Relaxed structures: Ni2Ge

In Ni2Ge, one Ge atom in 12 was replaced by Mg or Cr. All runs used one cell of 36 atoms, in which the atoms and the lattice relaxed.

Mg substituting for Ge in Ni2Ge (P63/mmc), 1 in 12, relaxed in r2SCAN:
{"group": "P-62m", "cell": {"a": 6.915, "c": 10.057}, "sites": [["Ge", "1b", 0, 0, 0.5], ["Ge", "2c", "1/3", "2/3", 0], ["Ge", "2d", "1/3", "2/3", 0.5], ["Ge", "6i", 0, 0.3295, 0.2441], ["Mg", "1a", 0, 0, 0], ["Ni", "2e", 0, 0, 0.2643], ["Ni", "3f", 0, 0.3463, 0], ["Ni", "3g", 0, 0.3323, 0.5], ["Ni", "4h", "1/3", "2/3", 0.252], ["Ni", "6i", 0, 0.6623, 0.3759], ["Ni", "6i", 0, 0.6664, 0.1271]]}

Mg substituting for Ge in Ni2Ge (P63/mmc), 1 in 12, relaxed in PBEsol:
{"group": "P-62m", "cell": {"a": 6.902, "c": 10.018}, "sites": [["Ge", "1b", 0, 0, 0.5], ["Ge", "2c", "1/3", "2/3", 0], ["Ge", "2d", "1/3", "2/3", 0.5], ["Ge", "6i", 0, 0.33, 0.2445], ["Mg", "1a", 0, 0, 0], ["Ni", "2e", 0, 0, 0.2631], ["Ni", "3f", 0, 0.3458, 0], ["Ni", "3g", 0, 0.3324, 0.5], ["Ni", "4h", "1/3", "2/3", 0.2521], ["Ni", "6i", 0, 0.6627, 0.3759], ["Ni", "6i", 0, 0.666, 0.1271]]}

Cr substituting for Ge in Ni2Ge (P63/mmc), 1 in 12, spin-polarized, relaxed in r2SCAN:
{"group": "P-62m", "cell": {"a": 6.909, "c": 10.04}, "sites": [["Cr", "1a", 0, 0, 0], ["Ge", "1b", 0, 0, 0.5], ["Ge", "2c", "1/3", "2/3", 0], ["Ge", "2d", "1/3", "2/3", 0.5], ["Ge", "6i", 0, 0.3305, 0.2451], ["Ni", "2e", 0, 0, 0.2591], ["Ni", "3f", 0, 0.3417, 0], ["Ni", "3g", 0, 0.3327, 0.5], ["Ni", "4h", "1/3", "2/3", 0.2511], ["Ni", "6i", 0, 0.6641, 0.3752], ["Ni", "6i", 0, 0.6689, 0.1253]]}

Cr substituting for Ge in Ni2Ge (P63/mmc), 1 in 12, spin-polarized, relaxed in PBEsol:
{"group": "P-62m", "cell": {"a": 6.889, "c": 9.989}, "sites": [["Cr", "1a", 0, 0, 0], ["Ge", "1b", 0, 0, 0.5], ["Ge", "2c", "1/3", "2/3", 0], ["Ge", "2d", "1/3", "2/3", 0.5], ["Ge", "6i", 0, 0.3314, 0.2466], ["Ni", "2e", 0, 0, 0.2563], ["Ni", "3f", 0, 0.3391, 0], ["Ni", "3g", 0, 0.3327, 0.5], ["Ni", "4h", "1/3", "2/3", 0.2495], ["Ni", "6i", 0, 0.6643, 0.3747], ["Ni", "6i", 0, 0.6726, 0.1239]]}
